Trigonal La3Sb2Te from first principles

La3Sb2Te was built from Y3Sb2Te (P-3m1) by replacing Y by La.

How was it computed?
The DFT code relaxed the cell in r2SCAN, with the DFT code's soft PAW datasets, plane waves to 500 eV, Gaussian smearing of 0.1 eV. A copy was also relaxed with the hybrid HSE06.

Computing times, on virtual CPUs of a shared AMD EPYC server
Method | k-points | One run
r2SCAN | 11×11×4 | 66 s on 1 CPU
r2SCAN+SOC | 11×11×4 | 95 s on 2 CPUs
HSE12 | 9×9×3 | 54 s on 6 CPUs
HSE06 | 9×9×3 | 40 s on 6 CPUs
One run is the wall time to compute the 6-atom cell from scratch, at fixed geometry with those k-points, plus any analysis of its bands, orbitals and charges, which differs between methods.

The plasma energy is the unscreened one, from the bands' slopes on the Fermi surface, which was sampled on a fine grid of its own, and not on the k-mesh. It is not the plasmon's energy, which is shifted by transitions between bands. Among metals that have been measured, Drude fits to optical data mostly come within 10% of such values for simple and noble metals. They are up to about 40% lower for transition metals and their compounds, and lower still for strongly correlated ones. The mean over directions is a root mean square. The resistivity is only the part that phonons cause in a perfect, ordered crystal, by the Boltzmann equation with harmonic phonons and no thermal expansion. In tests, half of 74 compounds measured 1.1 to 2 times r2SCAN's value, or 1.2 to 2.1 times PBEsol's, in part from their defects. A quarter measured more, carbides often several times as much, and a few about a third less than was computed. The mean over directions is the inverse of the mean conductivity, and is near a polycrystal's value. HSE06 tends to make a metal's bands too wide and its moments too large, so a GGA is often nearer to measurement.

Where are the atoms?
The crystal is trigonal (P-3m1). Its primitive cell in extended XYZ format, in Å:
6
Lattice="4.6289 0 0 -2.3145 4.0087 0 0 0 11.3177" pbc="T T T"
La 0 0 0
La 0 2.672 3.684
La 2.314 1.336 7.633
Sb 0 2.672 9.422
Sb 2.314 1.336 1.895
Te 0 0 5.659

What does the calculation predict?
Formation energy (eV/atom): r2SCAN gives −1.675, HSE06 gives −1.662
Volume per atom (Å³): r2SCAN gives 35.00, HSE06 gives 34.50
Resistivity from phonons at 300 K (mean over directions), in μΩ cm: r2SCAN gives 25.8
Drude plasma energy (mean over directions), in eV: r2SCAN gives 3.31

It has no band gap in r2SCAN. It has none in HSE12 or HSE06 either.

What is known of its stability?
At 0 K, r2SCAN finds no imaginary vibration in a supercell of 192 atoms.